Computed properties of BaSr3La4N4Se4 (P1)

This crystal was built from BaLaNO (Pca21) by replacing O by Se, then replacing 75% of the Ba by Sr in an ordered pattern.

How was it computed?
The geometry is from r2SCAN (VASP, 520 eV cutoff). Single-point runs followed with the hybrid HSE06 (VASP). Values from PBEsol (Quantum ESPRESSO) follow a separate relaxation.

Computing times, on virtual CPUs of a shared Intel Xeon server
Method | k-points | One run
r2SCAN (VASP) | 4×2×4 | not given
PBEsol (Quantum ESPRESSO) | 4×2×4 | 5.1 min on 8 CPUs
HSE06 (VASP) | 2×1×2 | not given
sX-LDA (VASP) | 2×1×2 | not given
One run is the wall time to compute the 16-atom cell from scratch, at fixed geometry with those k-points, plus any analysis of its bands, orbitals and charges, which differs between methods.

Where are the atoms?
Triclinic, P1 (No. 1), with a = 6.303 Å, b = 6.522 Å, c = 10.847 Å, α = 89.6°, β = 89.8°, γ = 89.9°
N (0.400, 0.090, 0.4021), (0.893, 0.903, 0.5901), (0.896, 0.410, 0.4020), (0.396, 0.588, 0.5976)
Se (0.453, 0.018, 0.8650), (0.946, 0.984, 0.1415), (0.947, 0.494, 0.8656), (0.446, 0.513, 0.1359)
Ba (0.956, 0.000, 0.8420)
Sr (0.452, 0.003, 0.1603), (0.451, 0.505, 0.8421), (0.951, 0.498, 0.1599)
La (0.015, 0.072, 0.4070), (0.513, 0.926, 0.5907), (0.514, 0.429, 0.4075), (0.012, 0.568, 0.5906)

What is known of its stability?
At 0 K, the machine-learned potential PET-OMat-S finds no imaginary vibration in a supercell of 64 atoms. Its r2SCAN energy of mixing from BaLaNSe and SrLaNSe in the Pca21 structure is +10 meV/atom.

What does the calculation predict?
Property | r2SCAN | HSE06 | PBEsol
Band gap (eV) | 1.68 | 2.33 | 1.29
Formation energy (eV/atom) | −1.852 | n/a | −1.603
Volume per atom (Å³) | 27.87 | n/a | 26.78
Harmonic-mean electron mass (m_e) | 0.531 | n/a | n/a

In r2SCAN the gap is nearly direct; the valence edge is mainly N p.